Relaxed structures: HfSe2

The crystal structure of HfSe2 was changed from octahedral (1T) to pyrite or trigonal prismatic (2H). The composition was held, and the atoms and the lattice relaxed within each structure's symmetry.

HfSe2 (P63/mmc), relaxed in optB88-vdW (CP2K):
{"group": "P6_3/mmc", "cell": {"a": 3.68, "c": 13.201}, "sites": [["Hf", "2c", "1/3", "2/3", 0.25], ["Se", "4f", "1/3", "2/3", 0.6225]]}
